Relaxed structures: Nb4AuSiC2

In Nb4AuSiC2, one C atom in 8 was replaced by N or P. All runs used one cell of 32 atoms, in which the atoms and the lattice relaxed.

Nb4AuSiC2 (P-6m2), relaxed in HSE06:
{"group": "P-6m2", "cell": {"a": 3.199, "c": 12.914}, "sites": [["Au", "1a", 0, 0, 0], ["C", "2i", "2/3", "1/3", 0.2603], ["Nb", "2g", 0, 0, 0.3533], ["Nb", "2h", "1/3", "2/3", 0.1735], ["Si", "1d", "1/3", "2/3", 0.5]]}

Nb4AuSiC2 (P-6m2), relaxed in HSE12s:
{"group": "P-6m2", "cell": {"a": 3.193, "c": 12.927}, "sites": [["Au", "1a", 0, 0, 0], ["C", "2i", "2/3", "1/3", 0.2603], ["Nb", "2g", 0, 0, 0.3531], ["Nb", "2h", "1/3", "2/3", 0.174], ["Si", "1d", "1/3", "2/3", 0.5]]}

N substituting for C in Nb4AuSiC2 (P-6m2), 1 in 8, relaxed in r2SCAN:
{"group": "P3m1", "cell": {"a": 6.449, "c": 12.86}, "sites": [["Au", "1c", "2/3", "1/3", 0.0009], ["Au", "3d", 0.1641, 0.3282, 0.0008], ["C", "1a", 0, 0, 0.7406], ["C", "3d", 0.0007, 0.5003, 0.2596], ["C", "3d", 0.5, 0, 0.7406], ["N", "1a", 0, 0, 0.2578], ["Nb", "1b", "1/3", "2/3", 0.1709], ["Nb", "1b", "1/3", "2/3", 0.8291], ["Nb", "1c", "2/3", "1/3", 0.3542], ["Nb", "1c", "2/3", "1/3", 0.6454], ["Nb", "3d", 0.1668, 0.3336, 0.6463], ["Nb", "3d", 0.1673, 0.3347, 0.3527], ["Nb", "3d", 0.3333, 0.1666, 0.8278], ["Nb", "3d", 0.3358, 0.1679, 0.1732], ["Si", "1b", "1/3", "2/3", 0.499], ["Si", "3d", 0.3316, 0.1658, 0.4996]]}

N substituting for C in Nb4AuSiC2 (P-6m2), 1 in 8, relaxed in PBEsol:
{"group": "P3m1", "cell": {"a": 6.344, "c": 12.991}, "sites": [["Au", "1c", "2/3", "1/3", 0.001], ["Au", "3d", 0.1647, 0.3295, 0.0005], ["C", "1a", 0, 0, 0.7414], ["C", "3d", 0.0004, 0.5002, 0.2587], ["C", "3d", 0.5001, 0.0001, 0.7414], ["N", "1a", 0, 0, 0.2575], ["Nb", "1b", "1/3", "2/3", 0.1698], ["Nb", "1b", "1/3", "2/3", 0.8302], ["Nb", "1c", "2/3", "1/3", 0.352], ["Nb", "1c", "2/3", "1/3", 0.6478], ["Nb", "3d", 0.1667, 0.3335, 0.6486], ["Nb", "3d", 0.1668, 0.3337, 0.3503], ["Nb", "3d", 0.3333, 0.1666, 0.8293], ["Nb", "3d", 0.335, 0.1675, 0.1718], ["Si", "1b", "1/3", "2/3", 0.4991], ["Si", "3d", 0.3316, 0.1658, 0.4997]]}

N substituting for C in Nb4AuSiC2 (P-6m2), 1 in 8, relaxed in HSE06:
{"group": "P3m1", "cell": {"a": 6.408, "c": 12.851}, "sites": [["Au", "1c", "2/3", "1/3", 0.0011], ["Au", "3d", 0.1647, 0.3295, 0.0008], ["C", "1a", 0, 0, 0.7398], ["C", "3d", 0.0004, 0.5002, 0.2602], ["C", "3d", 0.5, 0, 0.7399], ["N", "1a", 0, 0, 0.2587], ["Nb", "1b", "1/3", "2/3", 0.1727], ["Nb", "1b", "1/3", "2/3", 0.8275], ["Nb", "1c", "2/3", "1/3", 0.3537], ["Nb", "1c", "2/3", "1/3", 0.6459], ["Nb", "3d", 0.1667, 0.3334, 0.6466], ["Nb", "3d", 0.1672, 0.3345, 0.3524], ["Nb", "3d", 0.333, 0.1665, 0.8265], ["Nb", "3d", 0.3355, 0.1677, 0.1745], ["Si", "1b", "1/3", "2/3", 0.499], ["Si", "3d", 0.332, 0.166, 0.4996]]}

N substituting for C in Nb4AuSiC2 (P-6m2), 1 in 8, relaxed in HSE12s:
{"group": "P3m1", "cell": {"a": 6.393, "c": 12.869}, "sites": [["Au", "1c", "2/3", "1/3", 0.0012], ["Au", "3d", 0.1647, 0.3294, 0.0008], ["C", "1a", 0, 0, 0.7399], ["C", "3d", 0, 0.5, 0.7399], ["C", "3d", 0.0004, 0.5002, 0.2602], ["N", "1a", 0, 0, 0.2588], ["Nb", "1b", "1/3", "2/3", 0.1731], ["Nb", "1b", "1/3", "2/3", 0.827], ["Nb", "1c", "2/3", "1/3", 0.3534], ["Nb", "1c", "2/3", "1/3", 0.6462], ["Nb", "3d", 0.1667, 0.3334, 0.6469], ["Nb", "3d", 0.1671, 0.3342, 0.352], ["Nb", "3d", 0.3331, 0.1666, 0.8261], ["Nb", "3d", 0.3353, 0.1676, 0.175], ["Si", "1b", "1/3", "2/3", 0.499], ["Si", "3d", 0.332, 0.166, 0.4996]]}

P substituting for C in Nb4AuSiC2 (P-6m2), 1 in 8, relaxed in r2SCAN:
{"group": "P3m1", "cell": {"a": 6.535, "c": 12.863}, "sites": [["Au", "1c", "2/3", "1/3", 0.9887], ["Au", "3d", 0.1678, 0.3356, 0.0002], ["C", "1a", 0, 0, 0.7396], ["C", "3d", 0.0008, 0.5004, 0.7407], ["C", "3d", 0.0009, 0.5004, 0.2616], ["Nb", "1b", "1/3", "2/3", 0.1734], ["Nb", "1b", "1/3", "2/3", 0.828], ["Nb", "1c", "2/3", "1/3", 0.356], ["Nb", "1c", "2/3", "1/3", 0.6473], ["Nb", "3d", 0.1664, 0.3328, 0.6469], ["Nb", "3d", 0.1734, 0.3468, 0.3597], ["Nb", "3d", 0.3305, 0.1652, 0.826], ["Nb", "3d", 0.3622, 0.1811, 0.1667], ["P", "1a", 0, 0, 0.2537], ["Si", "1b", "1/3", "2/3", 0.5024], ["Si", "3d", 0.3344, 0.1672, 0.5019]]}

P substituting for C in Nb4AuSiC2 (P-6m2), 1 in 8, relaxed in PBEsol:
{"group": "P3m1", "cell": {"a": 6.462, "c": 12.865}, "sites": [["Au", "1c", "2/3", "1/3", 0.9889], ["Au", "3d", 0.1676, 0.3353, 0.0001], ["C", "1a", 0, 0, 0.74], ["C", "3d", 0.0008, 0.5004, 0.2613], ["C", "3d", 0.0009, 0.5004, 0.741], ["Nb", "1b", "1/3", "2/3", 0.1728], ["Nb", "1b", "1/3", "2/3", 0.8289], ["Nb", "1c", "2/3", "1/3", 0.3544], ["Nb", "1c", "2/3", "1/3", 0.6486], ["Nb", "3d", 0.1665, 0.333, 0.6482], ["Nb", "3d", 0.1736, 0.3473, 0.3584], ["Nb", "3d", 0.3307, 0.1653, 0.8269], ["Nb", "3d", 0.3626, 0.1813, 0.1658], ["P", "1a", 0, 0, 0.2529], ["Si", "1b", "1/3", "2/3", 0.5028], ["Si", "3d", 0.3348, 0.1674, 0.5018]]}

P substituting for C in Nb4AuSiC2 (P-6m2), 1 in 8, relaxed in HSE06:
{"group": "P3m1", "cell": {"a": 6.491, "c": 12.864}, "sites": [["Au", "1c", "2/3", "1/3", 0.9884], ["Au", "3d", 0.1678, 0.3356, 0.0004], ["C", "1a", 0, 0, 0.7389], ["C", "3d", 0.0005, 0.5002, 0.2624], ["C", "3d", 0.0009, 0.5005, 0.7399], ["Nb", "1b", "1/3", "2/3", 0.1749], ["Nb", "1b", "1/3", "2/3", 0.8266], ["Nb", "1c", "2/3", "1/3", 0.3556], ["Nb", "1c", "2/3", "1/3", 0.6476], ["Nb", "3d", 0.1664, 0.3328, 0.6473], ["Nb", "3d", 0.1735, 0.3469, 0.3594], ["Nb", "3d", 0.3305, 0.1653, 0.8244], ["Nb", "3d", 0.3621, 0.1811, 0.1683], ["P", "1a", 0, 0, 0.2543], ["Si", "1b", "1/3", "2/3", 0.5021], ["Si", "3d", 0.3343, 0.1672, 0.5019]]}

P substituting for C in Nb4AuSiC2 (P-6m2), 1 in 8, relaxed in HSE12s:
{"group": "P3m1", "cell": {"a": 6.478, "c": 12.875}, "sites": [["Au", "1c", "2/3", "1/3", 0.9884], ["Au", "3d", 0.1677, 0.3355, 0.0003], ["C", "1a", 0, 0, 0.7388], ["C", "3d", 0.0004, 0.5002, 0.2626], ["C", "3d", 0.0009, 0.5005, 0.7397], ["Nb", "1b", "1/3", "2/3", 0.1755], ["Nb", "1b", "1/3", "2/3", 0.826], ["Nb", "1c", "2/3", "1/3", 0.3556], ["Nb", "1c", "2/3", "1/3", 0.6477], ["Nb", "3d", 0.1664, 0.3329, 0.6473], ["Nb", "3d", 0.1734, 0.3468, 0.3593], ["Nb", "3d", 0.3307, 0.1653, 0.8239], ["Nb", "3d", 0.3622, 0.1811, 0.1688], ["P", "1a", 0, 0, 0.2544], ["Si", "1b", "1/3", "2/3", 0.502], ["Si", "3d", 0.3344, 0.1672, 0.5019]]}
